Relaxed structures: Cr2FePt9

In Cr2FePt9, every Cr atom was replaced by V, Mo or W. Each began in the structure of Cr2FePt9, and the atoms and the lattice relaxed within its symmetry.

Cr2FePt9 (P4/mmm), spin-polarized, relaxed in PBEsol (our DFT code):
{"group": "P4/mmm", "cell": {"a": 3.861, "c": 11.596}, "sites": [["Cr", "2g", 0, 0, 0.3354], ["Fe", "1a", 0, 0, 0], ["Pt", "1c", 0.5, 0.5, 0], ["Pt", "2e", 0, 0.5, 0.5], ["Pt", "2h", 0.5, 0.5, 0.3327], ["Pt", "4i", 0, 0.5, 0.1659]]}

Cr2FePt9 (P4/mmm), spin-polarized, relaxed in BEEF-vdW (VASP):
{"group": "P4/mmm", "cell": {"a": 3.935, "c": 11.829}, "sites": [["Cr", "2g", 0, 0, 0.3355], ["Fe", "1a", 0, 0, 0], ["Pt", "1c", 0.5, 0.5, 0], ["Pt", "2e", 0, 0.5, 0.5], ["Pt", "2h", 0.5, 0.5, 0.3324], ["Pt", "4i", 0, 0.5, 0.1651]]}

Cr2FePt9 (P4/mmm), spin-polarized, relaxed in HSE06 (our DFT code):
{"group": "P4/mmm", "cell": {"a": 3.901, "c": 11.72}, "sites": [["Cr", "2g", 0, 0, 0.3333], ["Fe", "1a", 0, 0, 0], ["Pt", "1c", 0.5, 0.5, 0], ["Pt", "2e", 0, 0.5, 0.5], ["Pt", "2h", 0.5, 0.5, 0.332], ["Pt", "4i", 0, 0.5, 0.1629]]}

Cr2FePt9 (P4/mmm), spin-polarized, relaxed in HSE12 (our DFT code):
{"group": "P4/mmm", "cell": {"a": 3.907, "c": 11.693}, "sites": [["Cr", "2g", 0, 0, 0.3333], ["Fe", "1a", 0, 0, 0], ["Pt", "1c", 0.5, 0.5, 0], ["Pt", "2e", 0, 0.5, 0.5], ["Pt", "2h", 0.5, 0.5, 0.332], ["Pt", "4i", 0, 0.5, 0.1628]]}

V2FePt9 (P4/mmm), spin-polarized, relaxed in PBEsol (our DFT code):
{"group": "P4/mmm", "cell": {"a": 3.862, "c": 11.616}, "sites": [["Fe", "1a", 0, 0, 0], ["Pt", "1c", 0.5, 0.5, 0], ["Pt", "2e", 0, 0.5, 0.5], ["Pt", "2h", 0.5, 0.5, 0.3342], ["Pt", "4i", 0, 0.5, 0.1682], ["V", "2g", 0, 0, 0.3297]]}

V2FePt9 (P4/mmm), spin-polarized, relaxed in BEEF-vdW (VASP):
{"group": "P4/mmm", "cell": {"a": 3.928, "c": 11.832}, "sites": [["Fe", "1a", 0, 0, 0], ["Pt", "1c", 0.5, 0.5, 0], ["Pt", "2e", 0, 0.5, 0.5], ["Pt", "2h", 0.5, 0.5, 0.3344], ["Pt", "4i", 0, 0.5, 0.1686], ["V", "2g", 0, 0, 0.3298]]}

V2FePt9 (P4/mmm), spin-polarized, relaxed in HSE06 (our DFT code) (doubtful):
{"group": "P4/mmm", "cell": {"a": 3.896, "c": 11.694}, "sites": [["Fe", "1a", 0, 0, 0], ["Pt", "1c", 0.5, 0.5, 0], ["Pt", "2e", 0, 0.5, 0.5], ["Pt", "2h", 0.5, 0.5, 0.3332], ["Pt", "4i", 0, 0.5, 0.1663], ["V", "2g", 0, 0, 0.3309]]}

Mo2FePt9 (P4/mmm), spin-polarized, relaxed in PBEsol (our DFT code) (doubtful):
{"group": "P4/mmm", "cell": {"a": 3.907, "c": 11.643}, "sites": [["Fe", "1a", 0, 0, 0], ["Mo", "2g", 0, 0, 0.328], ["Pt", "1c", 0.5, 0.5, 0], ["Pt", "2e", 0, 0.5, 0.5], ["Pt", "2h", 0.5, 0.5, 0.3324], ["Pt", "4i", 0, 0.5, 0.1655]]}

Mo2FePt9 (P4/mmm), spin-polarized, relaxed in BEEF-vdW (VASP):
{"group": "P4/mmm", "cell": {"a": 3.968, "c": 11.911}, "sites": [["Fe", "1a", 0, 0, 0], ["Mo", "2g", 0, 0, 0.3275], ["Pt", "1c", 0.5, 0.5, 0], ["Pt", "2e", 0, 0.5, 0.5], ["Pt", "2h", 0.5, 0.5, 0.3339], ["Pt", "4i", 0, 0.5, 0.1671]]}

Mo2FePt9 (P4/mmm), spin-polarized, relaxed in HSE06 (our DFT code):
{"group": "P4/mmm", "cell": {"a": 3.91, "c": 11.851}, "sites": [["Fe", "1a", 0, 0, 0], ["Mo", "2g", 0, 0, 0.3302], ["Pt", "1c", 0.5, 0.5, 0], ["Pt", "2e", 0, 0.5, 0.5], ["Pt", "2h", 0.5, 0.5, 0.3334], ["Pt", "4i", 0, 0.5, 0.1676]]}

Mo2FePt9 (P4/mmm), spin-polarized, relaxed in HSE12 (our DFT code):
{"group": "P4/mmm", "cell": {"a": 3.913, "c": 11.805}, "sites": [["Fe", "1a", 0, 0, 0], ["Mo", "2g", 0, 0, 0.3302], ["Pt", "1c", 0.5, 0.5, 0], ["Pt", "2e", 0, 0.5, 0.5], ["Pt", "2h", 0.5, 0.5, 0.3327], ["Pt", "4i", 0, 0.5, 0.1649]]}

W2FePt9 (P4/mmm), spin-polarized, relaxed in PBEsol (our DFT code):
{"group": "P4/mmm", "cell": {"a": 3.914, "c": 11.647}, "sites": [["Fe", "1a", 0, 0, 0], ["Pt", "1c", 0.5, 0.5, 0], ["Pt", "2e", 0, 0.5, 0.5], ["Pt", "2h", 0.5, 0.5, 0.3333], ["Pt", "4i", 0, 0.5, "1/6"], ["W", "2g", 0, 0, 0.3264]]}

W2FePt9 (P4/mmm), spin-polarized, relaxed in BEEF-vdW (VASP):
{"group": "P4/mmm", "cell": {"a": 3.979, "c": 11.854}, "sites": [["Fe", "1a", 0, 0, 0], ["Pt", "1c", 0.5, 0.5, 0], ["Pt", "2e", 0, 0.5, 0.5], ["Pt", "2h", 0.5, 0.5, 0.3344], ["Pt", "4i", 0, 0.5, 0.1681], ["W", "2g", 0, 0, 0.326]]}

W2FePt9 (P4/mmm), spin-polarized, relaxed in HSE06 (our DFT code):
{"group": "P4/mmm", "cell": {"a": 3.926, "c": 11.722}, "sites": [["Fe", "1a", 0, 0, 0], ["Pt", "1c", 0.5, 0.5, 0], ["Pt", "2e", 0, 0.5, 0.5], ["Pt", "2h", 0.5, 0.5, 0.3336], ["Pt", "4i", 0, 0.5, 0.168], ["W", "2g", 0, 0, 0.3269]]}

W2FePt9 (P4/mmm), spin-polarized, relaxed in HSE12 (our DFT code):
{"group": "P4/mmm", "cell": {"a": 3.923, "c": 11.714}, "sites": [["Fe", "1a", 0, 0, 0], ["Pt", "1c", 0.5, 0.5, 0], ["Pt", "2e", 0, 0.5, 0.5], ["Pt", "2h", 0.5, 0.5, 0.3332], ["Pt", "4i", 0, 0.5, 0.1678], ["W", "2g", 0, 0, 0.3272]]}

Mo2FePt9 (P4/mmm), held on the lattice of Cr2FePt9, spin-polarized, relaxed in r2SCAN (our DFT code):
{"group": "P4/mmm", "cell": {"a": 3.891, "c": 11.7}, "sites": [["Fe", "1a", 0, 0, 0], ["Mo", "2g", 0, 0, 0.3288], ["Pt", "1c", 0.5, 0.5, 0], ["Pt", "2e", 0, 0.5, 0.5], ["Pt", "2h", 0.5, 0.5, 0.3329], ["Pt", "4i", 0, 0.5, 0.1653]]}

Mo2FePt9 (P4/mmm), held on the lattice of Cr2FePt9, spin-polarized, relaxed in PBEsol (our DFT code) (doubtful):
{"group": "P4/mmm", "cell": {"a": 3.861, "c": 11.596}, "sites": [["Fe", "1a", 0, 0, 0], ["Mo", "2g", 0, 0, 0.3281], ["Pt", "1c", 0.5, 0.5, 0], ["Pt", "2e", 0, 0.5, 0.5], ["Pt", "2h", 0.5, 0.5, 0.3322], ["Pt", "4i", 0, 0.5, 0.165]]}

Mo2FePt9 (P4/mmm), held on the lattice of Cr2FePt9, spin-polarized, relaxed in BEEF-vdW (VASP):
{"group": "P4/mmm", "cell": {"a": 3.935, "c": 11.828}, "sites": [["Fe", "1a", 0, 0, 0], ["Mo", "2g", 0, 0, 0.3274], ["Pt", "1c", 0.5, 0.5, 0], ["Pt", "2e", 0, 0.5, 0.5], ["Pt", "2h", 0.5, 0.5, 0.3335], ["Pt", "4i", 0, 0.5, 0.1665]]}

Mo2FePt9 (P4/mmm), held on the lattice of Cr2FePt9, spin-polarized, relaxed in HSE06 (our DFT code):
{"group": "P4/mmm", "cell": {"a": 3.901, "c": 11.721}, "sites": [["Fe", "1a", 0, 0, 0], ["Mo", "2g", 0, 0, 0.33], ["Pt", "1c", 0.5, 0.5, 0], ["Pt", "2e", 0, 0.5, 0.5], ["Pt", "2h", 0.5, 0.5, 0.3326], ["Pt", "4i", 0, 0.5, 0.1652]]}

Mo2FePt9 (P4/mmm), held on the lattice of Cr2FePt9, spin-polarized, relaxed in HSE12 (our DFT code):
{"group": "P4/mmm", "cell": {"a": 3.906, "c": 11.701}, "sites": [["Fe", "1a", 0, 0, 0], ["Mo", "2g", 0, 0, 0.3301], ["Pt", "1c", 0.5, 0.5, 0], ["Pt", "2e", 0, 0.5, 0.5], ["Pt", "2h", 0.5, 0.5, 0.3326], ["Pt", "4i", 0, 0.5, 0.1646]]}
